Triclinic Sr2Al2Si2P5N from first principles

Sr2Al2Si2P5N was built from SrAlSiN3 (P21) by replacing 83.3% of the N by P in an ordered pattern.

Method
Structure relaxed by r2SCAN in our DFT code. Also run on that structure: the hybrid HSE06 (our DFT code). Relaxed separately: PBEsol (our DFT code).

Computing times, on virtual CPUs of a shared AMD EPYC server
Method | k-points | One run
r2SCAN (our DFT code) | 5×5×5 | 2 min on 1 CPU
PBEsol (our DFT code) | 5×5×5 | 80 s on 1 CPU
TPSS (VASP) | 5×5×5 | not given
HSE06 (our DFT code) | 3×3×3 | 61 s on 1 CPU
One run is the wall time to compute the 12-atom cell from scratch, at fixed geometry with those k-points, plus any analysis of its bands, orbitals and charges, which differs between methods.

A machine-learned potential finds that this structure, once disturbed, distorts and gains at least 11 meV per atom. The formation energy's elemental references include orthorhombic P.

Structure
The crystal is triclinic (P1). Its primitive cell in POSCAR format:
Sr2Al2Si2P5N
1.0
6.615 0.2673 -0.2365
0.2417 6.0675 -0.156
-3.4584 -0.2823 6.3541
P N Al Si Sr
5 1 2 2 2
Direct
0.1296 0.6514 0.6041
0.2286 0.0554 0.2604
0.7658 0.5147 0.7374
0.4006 0.1048 0.8427
0.6157 0.6094 0.1672
0.8461 0.1348 0.4165
0.4799 0.4631 0.8203
0.5619 0.9926 0.2074
0.1276 0.9993 0.5047
0.8271 0.4266 0.4655
0.1814 0.5481 0.2041
0.8356 0.0105 0.7697

Properties
Property | Method and value
Band gap (eV) | r2SCAN gives 1.56, HSE06 gives 1.97, PBEsol gives 1.17
Formation energy (eV/atom) | r2SCAN gives −0.816, PBEsol gives −0.699
Volume per atom (Å³) | r2SCAN gives 20.79, PBEsol gives 20.50
Mean static permittivity | r2SCAN gives 13.7

In r2SCAN the gap is indirect; the valence edge is mainly P p.

Stability
At 0 K, r2SCAN finds no imaginary vibration at the zone centre, though the machine-learned potential PET-OMAD-S finds it unstable, with imaginary vibration in a supercell of 48 atoms (down to 26i cm⁻¹).